Relaxed structures: LiIrPb2O6

In LiIrPb2O6, one Pb atom in 8 (site 2 of 2) was replaced by Ga, In or Bi. All runs used one cell of 40 atoms, in which the atoms and the lattice relaxed.

LiIrPb2O6 (R3), relaxed in HSE12s:
{"group": "R3", "cell": {"a": 5.402, "c": 14.25}, "sites": [["Ir", "3a", 0, 0, 0.4736], ["Li", "3a", 0, 0, 0.0001], ["O", "9b", 0.036, 0.341, 0.545], ["O", "9b", 0.0504, 0.6762, 0.0511], ["Pb", "3a", 0, 0, 0.2659], ["Pb", "3a", 0, 0, 0.7758]]}

Ga substituting for Pb (site 2 of 2) in LiIrPb2O6 (R3), 1 in 8, relaxed in r2SCAN:
{"group": "R3", "cell": {"a": 11.079, "c": 13.741}, "sites": [["Ga", "3a", 0, 0, 0.7366], ["Ir", "3a", 0, 0, 0.5287], ["Ir", "9b", 0.0083, 0.5006, 0.5222], ["Li", "3a", 0, 0, 0.995], ["Li", "9b", 0.1644, 0.3393, 0.3414], ["O", "9b", 0.0044, 0.8354, 0.7869], ["O", "9b", 0.0339, 0.8705, 0.4536], ["O", "9b", 0.0363, 0.1861, 0.9498], ["O", "9b", 0.0366, 0.6829, 0.9377], ["O", "9b", 0.0373, 0.3657, 0.4516], ["O", "9b", 0.1439, 0.0158, 0.6201], ["O", "9b", 0.1457, 0.4602, 0.9395], ["O", "9b", 0.1857, 0.1396, 0.1089], ["Pb", "3a", 0, 0, 0.2269], ["Pb", "9b", 0.1667, 0.8324, 0.5712], ["Pb", "9b", 0.1669, 0.8325, 0.0831]]}

Ga substituting for Pb (site 2 of 2) in LiIrPb2O6 (R3), 1 in 8, relaxed in PBEsol:
{"group": "R3", "cell": {"a": 11.123, "c": 13.584}, "sites": [["Ga", "3a", 0, 0, 0.2628], ["Ir", "3a", 0, 0, 0.4718], ["Ir", "9b", 0.1672, 0.3418, 0.8115], ["Li", "3a", 0, 0, 0.0064], ["Li", "9b", 0.0038, 0.4974, 0.9909], ["O", "9b", 0.0041, 0.2976, 0.2151], ["O", "9b", 0.0155, 0.7068, 0.7309], ["O", "9b", 0.0182, 0.2067, 0.729], ["O", "9b", 0.0213, 0.1449, 0.3802], ["O", "9b", 0.05, 0.8601, 0.8946], ["O", "9b", 0.1625, 0.1252, 0.5467], ["O", "9b", 0.1682, 0.673, 0.8805], ["O", "9b", 0.1862, 0.479, 0.7159], ["Pb", "3a", 0, 0, 0.7759], ["Pb", "9b", 0.0007, 0.5008, 0.7572], ["Pb", "9b", 0.0025, 0.5016, 0.2467]]}

Ga substituting for Pb (site 2 of 2) in LiIrPb2O6 (R3), 1 in 8, relaxed in r2SCAN+SOC:
{"group": "R3", "cell": {"a": 11.069, "c": 13.786}, "sites": [["Ga", "3a", 0, 0, 0.7367], ["Ir", "3a", 0, 0, 0.5289], ["Ir", "9b", 0.0084, 0.5009, 0.5221], ["Li", "3a", 0, 0, 0.995], ["Li", "9b", 0.1643, 0.3394, 0.3412], ["O", "9b", 0.0037, 0.8354, 0.7873], ["O", "9b", 0.0338, 0.87, 0.454], ["O", "9b", 0.0349, 0.186, 0.9498], ["O", "9b", 0.0349, 0.6829, 0.9376], ["O", "9b", 0.037, 0.3651, 0.452], ["O", "9b", 0.1434, 0.0138, 0.6205], ["O", "9b", 0.1469, 0.4607, 0.9397], ["O", "9b", 0.1857, 0.14, 0.1092], ["Pb", "3a", 0, 0, 0.2263], ["Pb", "9b", 0.1668, 0.8326, 0.5703], ["Pb", "9b", 0.1669, 0.8326, 0.0826]]}

Ga substituting for Pb (site 2 of 2) in LiIrPb2O6 (R3), 1 in 8, relaxed in HSE06:
{"group": "R3", "cell": {"a": 10.863, "c": 14.051}, "sites": [["Ga", "3a", 0, 0, 0.7366], ["Ir", "3a", 0, 0, 0.5315], ["Ir", "9b", 0.0048, 0.5009, 0.5237], ["Li", "3a", 0, 0, 0.9944], ["Li", "9b", 0.168, 0.3451, 0.3377], ["O", "9b", 0.0196, 0.8537, 0.456], ["O", "9b", 0.024, 0.3517, 0.4519], ["O", "9b", 0.0289, 0.1867, 0.9495], ["O", "9b", 0.0297, 0.6864, 0.9452], ["O", "9b", 0.1414, 0.0013, 0.6209], ["O", "9b", 0.1554, 0.4687, 0.9441], ["O", "9b", 0.1673, 0.6689, 0.4557], ["O", "9b", 0.1718, 0.1452, 0.1166], ["Pb", "3a", 0, 0, 0.2247], ["Pb", "9b", 0.1662, 0.8328, 0.0711], ["Pb", "9b", 0.1671, 0.8319, 0.5605]]}

In substituting for Pb (site 2 of 2) in LiIrPb2O6 (R3), 1 in 8, relaxed in r2SCAN:
{"group": "R3", "cell": {"a": 11.112, "c": 13.91}, "sites": [["In", "3a", 0, 0, 0.7382], ["Ir", "3a", 0, 0, 0.5253], ["Ir", "9b", 0.0039, 0.5003, 0.5246], ["Li", "3a", 0, 0, 0.0008], ["Li", "9b", 0.166, 0.3367, 0.3386], ["O", "9b", 0.0007, 0.2978, 0.7851], ["O", "9b", 0.0029, 0.8175, 0.7869], ["O", "9b", 0.0329, 0.8703, 0.4523], ["O", "9b", 0.0374, 0.1846, 0.9473], ["O", "9b", 0.0376, 0.6836, 0.941], ["O", "9b", 0.1443, 0.4598, 0.9421], ["O", "9b", 0.1478, 0.0183, 0.6136], ["O", "9b", 0.1786, 0.1364, 0.1149], ["Pb", "3a", 0, 0, 0.2318], ["Pb", "9b", 0.0006, 0.4995, 0.749], ["Pb", "9b", 0.1672, 0.8324, 0.5676]]}

In substituting for Pb (site 2 of 2) in LiIrPb2O6 (R3), 1 in 8, relaxed in PBEsol:
{"group": "R3", "cell": {"a": 11.148, "c": 13.757}, "sites": [["In", "3a", 0, 0, 0.7405], ["Ir", "3a", 0, 0, 0.5249], ["Ir", "9b", 0.0039, 0.5001, 0.5242], ["Li", "3a", 0, 0, 0.001], ["Li", "9b", 0.1661, 0.3357, 0.3396], ["O", "9b", 0.0018, 0.2956, 0.7844], ["O", "9b", 0.0047, 0.8166, 0.7858], ["O", "9b", 0.036, 0.8743, 0.4516], ["O", "9b", 0.0414, 0.6832, 0.9398], ["O", "9b", 0.0414, 0.1855, 0.9475], ["O", "9b", 0.1426, 0.4586, 0.9408], ["O", "9b", 0.1485, 0.0235, 0.613], ["O", "9b", 0.1806, 0.1353, 0.1128], ["Pb", "3a", 0, 0, 0.2311], ["Pb", "9b", 0.1662, 0.3338, 0.0851], ["Pb", "9b", 0.167, 0.8326, 0.5714]]}

In substituting for Pb (site 2 of 2) in LiIrPb2O6 (R3), 1 in 8, relaxed in r2SCAN+SOC:
{"group": "R3", "cell": {"a": 11.099, "c": 13.968}, "sites": [["In", "3a", 0, 0, 0.7379], ["Ir", "3a", 0, 0, 0.5256], ["Ir", "9b", 0.0041, 0.5006, 0.5246], ["Li", "3a", 0, 0, 0.0003], ["Li", "9b", 0.1657, 0.3365, 0.338], ["O", "9b", 0.0003, 0.2982, 0.7855], ["O", "9b", 0.0022, 0.8178, 0.7875], ["O", "9b", 0.0326, 0.8696, 0.4528], ["O", "9b", 0.0356, 0.1844, 0.9473], ["O", "9b", 0.0358, 0.6837, 0.9411], ["O", "9b", 0.1456, 0.4604, 0.9423], ["O", "9b", 0.1474, 0.0161, 0.6141], ["O", "9b", 0.1785, 0.1369, 0.1153], ["Pb", "3a", 0, 0, 0.2311], ["Pb", "9b", 0.0006, 0.4994, 0.7485], ["Pb", "9b", 0.1673, 0.8325, 0.5665]]}

In substituting for Pb (site 2 of 2) in LiIrPb2O6 (R3), 1 in 8, relaxed in HSE06:
{"group": "R3", "cell": {"a": 10.906, "c": 14.228}, "sites": [["In", "3a", 0, 0, 0.7343], ["Ir", "3a", 0, 0, 0.5281], ["Ir", "9b", 0.0012, 0.5008, 0.5264], ["Li", "3a", 0, 0, 0.9961], ["Li", "9b", 0.167, 0.3384, 0.3332], ["O", "9b", 0.0195, 0.8542, 0.4553], ["O", "9b", 0.0217, 0.3545, 0.4531], ["O", "9b", 0.0295, 0.687, 0.9472], ["O", "9b", 0.0298, 0.1872, 0.9489], ["O", "9b", 0.1462, 0.0045, 0.615], ["O", "9b", 0.1534, 0.6691, 0.4573], ["O", "9b", 0.1558, 0.4701, 0.9462], ["O", "9b", 0.1693, 0.1455, 0.1206], ["Pb", "3a", 0, 0, 0.227], ["Pb", "9b", 0.0006, 0.5, 0.7383], ["Pb", "9b", 0.1676, 0.3353, 0.5586]]}

Bi substituting for Pb (site 2 of 2) in LiIrPb2O6 (R3), 1 in 8, relaxed in r2SCAN:
{"group": "R3", "cell": {"a": 11.186, "c": 13.924}, "sites": [["Bi", "3a", 0, 0, 0.7448], ["Ir", "3a", 0, 0, 0.5253], ["Ir", "9b", 0.0002, 0.4994, 0.5241], ["Li", "3a", 0, 0, 0.0046], ["Li", "9b", 0.0015, 0.5004, 0.0049], ["O", "9b", 0.0041, 0.2984, 0.7846], ["O", "9b", 0.0054, 0.8013, 0.7833], ["O", "9b", 0.0342, 0.873, 0.4527], ["O", "9b", 0.0419, 0.1836, 0.9429], ["O", "9b", 0.0422, 0.6838, 0.9418], ["O", "9b", 0.1417, 0.4578, 0.9426], ["O", "9b", 0.1469, 0.0225, 0.6144], ["O", "9b", 0.1736, 0.1319, 0.1163], ["Pb", "3a", 0, 0, 0.2345], ["Pb", "9b", 0.0006, 0.5004, 0.7486], ["Pb", "9b", 0.1665, 0.8321, 0.5694]]}

Bi substituting for Pb (site 2 of 2) in LiIrPb2O6 (R3), 1 in 8, relaxed in PBEsol:
{"group": "R3", "cell": {"a": 11.202, "c": 13.796}, "sites": [["Bi", "3a", 0, 0, 0.7469], ["Ir", "3a", 0, 0, 0.5253], ["Ir", "9b", 0.0003, 0.4992, 0.5235], ["Li", "3a", 0, 0, 0.0049], ["Li", "9b", 0.0016, 0.5005, 0.0058], ["O", "9b", 0.0046, 0.2965, 0.7837], ["O", "9b", 0.0065, 0.8005, 0.7823], ["O", "9b", 0.0361, 0.8756, 0.4523], ["O", "9b", 0.0447, 0.1835, 0.9424], ["O", "9b", 0.045, 0.6835, 0.9409], ["O", "9b", 0.1394, 0.4558, 0.9418], ["O", "9b", 0.147, 0.0255, 0.6144], ["O", "9b", 0.1748, 0.1302, 0.1148], ["Pb", "3a", 0, 0, 0.2354], ["Pb", "9b", 0.0005, 0.5004, 0.7503], ["Pb", "9b", 0.1664, 0.832, 0.572]]}

Bi substituting for Pb (site 2 of 2) in LiIrPb2O6 (R3), 1 in 8, relaxed in r2SCAN+SOC:
{"group": "R3", "cell": {"a": 11.173, "c": 13.98}, "sites": [["Bi", "3a", 0, 0, 0.7449], ["Ir", "3a", 0, 0, 0.5253], ["Ir", "9b", 0, 0.4996, 0.5243], ["Li", "3a", 0, 0, 0.0042], ["Li", "9b", 0.0014, 0.5005, 0.0041], ["O", "9b", 0.0041, 0.2995, 0.7851], ["O", "9b", 0.0048, 0.8007, 0.7839], ["O", "9b", 0.0331, 0.8717, 0.453], ["O", "9b", 0.0402, 0.1838, 0.943], ["O", "9b", 0.0403, 0.6841, 0.9423], ["O", "9b", 0.1435, 0.4591, 0.9432], ["O", "9b", 0.1468, 0.0204, 0.614], ["O", "9b", 0.1727, 0.1329, 0.1172], ["Pb", "3a", 0, 0, 0.2339], ["Pb", "9b", 0.0007, 0.5004, 0.7479], ["Pb", "9b", 0.1665, 0.8322, 0.5678]]}

Bi substituting for Pb (site 2 of 2) in LiIrPb2O6 (R3), 1 in 8, relaxed in HSE06:
{"group": "R3", "cell": {"a": 10.944, "c": 14.429}, "sites": [["Bi", "3a", 0, 0, 0.7367], ["Ir", "3a", 0, 0, 0.5264], ["Ir", "9b", 0.1668, 0.8324, 0.8611], ["Li", "3a", 0, 0, 0.9986], ["Li", "9b", 0.0029, 0.5024, 0.9957], ["O", "9b", 0.0006, 0.8087, 0.7902], ["O", "9b", 0.0015, 0.3132, 0.7892], ["O", "9b", 0.0201, 0.8549, 0.455], ["O", "9b", 0.0295, 0.1883, 0.9477], ["O", "9b", 0.0297, 0.6875, 0.9482], ["O", "9b", 0.146, 0.0086, 0.613], ["O", "9b", 0.1584, 0.4721, 0.9474], ["O", "9b", 0.166, 0.1456, 0.1227], ["Pb", "3a", 0, 0, 0.2254], ["Pb", "9b", 0.0004, 0.5, 0.7375], ["Pb", "9b", 0.1664, 0.833, 0.5583]]}
